Relaxed structures: CaSc2In9

One point defect at a time was put into CaSc2In9: Sc interstitial; H interstitial. The perfect cell has 24 atoms. Its lattice was held, and the atoms relaxed.

A neutral Sc interstitial in CaSc2In9 (P4/mmm), 24-atom cell, relaxed in r2SCAN:
{"group": "I4mm", "cell": {"a": 6.431, "c": 27.456}, "sites": [["Ca", "4b", 0, 0.5, 0.4958], ["In", "2a", 0, 0, 0.0294], ["In", "2a", 0, 0, 0.1668], ["In", "2a", 0, 0, 0.3236], ["In", "2a", 0, 0, 0.503], ["In", "2a", 0, 0, 0.6713], ["In", "2a", 0, 0, 0.8256], ["In", "8c", 0.2177, 0.2177, 0.4049], ["In", "8c", 0.239, 0.239, 0.5905], ["In", "8c", 0.2498, 0.2498, 0.2486], ["Sc", "2a", 0, 0, 0.9307], ["Sc", "4b", 0, 0.5, 0.1719], ["Sc", "4b", 0, 0.5, 0.327]]}

A neutral Sc interstitial in CaSc2In9 (P4/mmm), 24-atom cell, relaxed in PBEsol:
{"group": "I4mm", "cell": {"a": 6.367, "c": 27.216}, "sites": [["Ca", "4b", 0, 0.5, 0.4958], ["In", "2a", 0, 0, 0.0298], ["In", "2a", 0, 0, 0.1668], ["In", "2a", 0, 0, 0.3232], ["In", "2a", 0, 0, 0.5024], ["In", "2a", 0, 0, 0.6715], ["In", "2a", 0, 0, 0.8261], ["In", "8c", 0.2188, 0.2188, 0.4047], ["In", "8c", 0.2384, 0.2384, 0.5906], ["In", "8c", 0.25, 0.25, 0.2485], ["Sc", "2a", 0, 0, 0.9317], ["Sc", "4b", 0, 0.5, 0.1718], ["Sc", "4b", 0, 0.5, 0.3269]]}

A neutral Sc interstitial in CaSc2In9 (P4/mmm), 24-atom cell, relaxed in r2SCAN+D3(BJ)-ATM:
{"group": "I4mm", "cell": {"a": 6.395, "c": 27.28}, "sites": [["Ca", "4b", 0, 0.5, 0.4958], ["In", "2a", 0, 0, 0.0293], ["In", "2a", 0, 0, 0.1668], ["In", "2a", 0, 0, 0.3237], ["In", "2a", 0, 0, 0.5028], ["In", "2a", 0, 0, 0.6713], ["In", "2a", 0, 0, 0.8256], ["In", "8c", 0.2178, 0.2178, 0.4052], ["In", "8c", 0.2389, 0.2389, 0.5903], ["In", "8c", 0.2498, 0.2498, 0.2486], ["Sc", "2a", 0, 0, 0.9307], ["Sc", "4b", 0, 0.5, 0.1717], ["Sc", "4b", 0, 0.5, 0.3273]]}

A neutral H interstitial in CaSc2In9 (P4/mmm), 24-atom cell, relaxed in r2SCAN:
25
Lattice="-4.5477 -4.5477 0 4.5477 -4.5477 0 0 4.5477 13.7278" pbc="T T T"
In -2.094 -2.365 0.114
In 2.073 -2.365 0.126
In -2.254 -4.681 2.438
In 2.293 -4.596 2.438
In 0.059 -6.912 2.501
In -0.031 -2.365 2.463
In -2.255 -2.365 4.646
Sc 0.024 -4.634 4.72
In 2.299 -2.365 4.664
Sc 0.024 -0.095 4.72
In 0.036 -2.365 6.901
In -2.252 -0.117 6.89
In 2.296 -0.065 6.89
In 0.021 2.183 6.89
Sc 0.016 -4.639 9.079
In 2.357 -2.365 9.081
Sc 0.016 -0.09 9.079
In -2.282 -2.365 9.153
In 0.097 -2.365 11.138
In -2.26 -0.051 11.339
In 2.288 -0.131 11.339
In 0.05 2.183 11.377
H -0.548 -2.365 13.029
Ca 0.012 -4.474 13.724
Ca 0.012 -0.256 13.724

A neutral H interstitial in CaSc2In9 (P4/mmm), 24-atom cell, relaxed in PBEsol:
25
Lattice="-4.5023 -4.5023 0 4.5023 -4.5023 0 0 4.5023 13.6082" pbc="T T T"
Ca 0.011 -8.955 0.001
Ca 0.011 -4.732 0.001
In -2.095 -2.341 0.091
In 2.069 -2.341 0.104
In -2.234 -4.626 2.409
In 2.268 -4.559 2.409
In -0.026 -2.341 2.431
In 0.051 -6.844 2.466
In -2.234 -2.341 4.605
In 2.272 -2.341 4.616
Sc 0.021 -4.588 4.669
Sc 0.021 -0.095 4.669
In 0.027 -2.341 6.838
In -2.232 -0.106 6.827
In 2.271 -0.074 6.827
In 0.021 2.161 6.825
Sc 0.016 -4.59 9.003
In 2.327 -2.341 9.008
Sc 0.016 -0.093 9.003
In -2.264 -2.341 9.059
In 0.089 -2.341 11.062
In -2.235 -0.078 11.251
In 2.268 -0.102 11.251
In 0.028 2.161 11.269
H -0.468 -2.341 12.996

A neutral H interstitial in CaSc2In9 (P4/mmm), 24-atom cell, relaxed in r2SCAN+D3(BJ)-ATM:
25
Lattice="-4.5221 -4.5221 0 4.5221 -4.5221 0 0 4.5221 13.6402" pbc="T T T"
Ca 0.011 -8.98 -0.001
Ca 0.011 -4.767 -0.001
In -2.091 -2.352 0.102
In 2.066 -2.351 0.124
In -2.242 -4.652 2.416
In 2.28 -4.573 2.416
In -0.032 -2.351 2.44
In 0.059 -6.874 2.477
In -2.242 -2.351 4.617
In 2.286 -2.351 4.63
Sc 0.024 -4.608 4.683
Sc 0.024 -0.095 4.683
In -2.239 -0.114 6.845
In 2.283 -0.066 6.845
In 0.02 2.171 6.844
In 0.035 -2.351 6.856
Sc 0.017 -4.613 9.025
In 2.342 -2.351 9.027
Sc 0.017 -0.09 9.025
In -2.268 -2.351 9.093
In 0.098 -2.351 11.078
In -2.246 -0.057 11.274
In 2.276 -0.124 11.274
In 0.049 2.171 11.306
H -0.537 -2.351 12.966
